Relaxed structures: LaCuSb2

One point defect at a time was put into LaCuSb2: Cu-on-Sb antisite (4-fold site); La vacancy. The perfect cell has 32 atoms. Its lattice was held, and the atoms relaxed.

A neutral Cu-on-Sb antisite (4-fold site) in LaCuSb2 (P4/nmm), 32-atom cell, relaxed in PBEsol (VASP):
{"group": "I4mm", "cell": {"a": 8.684, "c": 20.381}, "sites": [["Cu", "2a", 0, 0, 0.4256], ["Cu", "8d", 0, 0.2255, 0.496], ["Cu", "8d", 0, 0.2366, 0.0007], ["La", "2a", 0, 0, 0.124], ["La", "2a", 0, 0, 0.6265], ["La", "4b", 0, 0.5, 0.123], ["La", "8c", 0.2499, 0.2499, 0.8782], ["Sb", "2a", 0, 0, 0.9192], ["Sb", "4b", 0, 0.5, 0.4334], ["Sb", "8c", 0.2464, 0.2464, 0.5711], ["Sb", "8d", 0, 0.2497, 0.2507], ["Sb", "8d", 0, 0.2509, 0.7514]]}

A neutral La vacancy in LaCuSb2 (P4/nmm), 32-atom cell, relaxed in PBEsol (VASP):
{"group": "I4mm", "cell": {"a": 8.684, "c": 20.381}, "sites": [["Cu", "8d", 0, 0.2296, 0.5008], ["Cu", "8d", 0, 0.2339, 0.0016], ["La", "2a", 0, 0, 0.1229], ["La", "4b", 0, 0.5, 0.1209], ["La", "8c", 0.2496, 0.2496, 0.8775], ["Sb", "2a", 0, 0, 0.4177], ["Sb", "2a", 0, 0, 0.9206], ["Sb", "4b", 0, 0.5, 0.4353], ["Sb", "8c", 0.246, 0.246, 0.5728], ["Sb", "8d", 0, 0.249, 0.7476], ["Sb", "8d", 0, 0.2518, 0.2504]]}
